Crystal record: PtNiCu3Al5 (Cm)

This crystal was built from IrNiCu3Al5 (Cm; itself made from AlCu by substitution) by replacing Ir by Pt.

We optimised the atoms and lattice with plane-wave r2SCAN in VASP, keeping the symmetry. For comparison we relaxed it with the machine-learned potential PET-OMat-S.

Computing times, on virtual CPUs of a shared Intel Xeon server
Method | k-points | One run
r2SCAN (VASP) | 8×8×8 | not given
r2SCAN (GPAW) | 8×8×8 | 10 min on 8 CPUs
MS-PBEl (VASP) | 8×8×8 | not given
LAK (VASP) | 8×8×8 | not given
PET-OMat-S | n/a | under 1 s on 1 CPU
One run is the wall time to compute the 10-atom cell from scratch, at fixed geometry with those k-points, plus any analysis of its bands, orbitals and charges, which differs between methods.

The properties listed below are for a state with no moment on Ni. The density of states is a broadened average over interpolated bands, and can be 20% or more from the value at the Fermi level itself.

The crystal is monoclinic (Cm). Its primitive cell in POSCAR format:
PtNiCu3Al5
1.0
0 -4.0452 0
6.025 2.0226 -0.0225
2.4079 2.0226 5.6694
Al Ni Cu Pt
5 1 3 1
Direct
0.4959 0.4938 0.4981
0.1512 0.4499 0.8524
0.853 0.555 0.151
0.3841 0.9844 0.7838
0.6204 0.0159 0.2248
0.0069 0.0127 0.0011
0.2592 0.2345 0.2838
0.1003 0.7691 0.4316
0.8914 0.2309 0.5518
0.7375 0.7536 0.7214

At 0 K, PET-OMat-S finds no imaginary vibration in a supercell of 80 atoms.

Formation energy (eV/atom): r2SCAN gives −0.493, PET-OMat-S gives −0.463
Volume per atom (Å³): r2SCAN gives 13.84, PET-OMat-S gives 14.16
Bulk modulus (GPa): PET-OMat-S gives 127
Density of states at E_F (states/eV per atom): r2SCAN gives 0.28

It has no band gap in r2SCAN.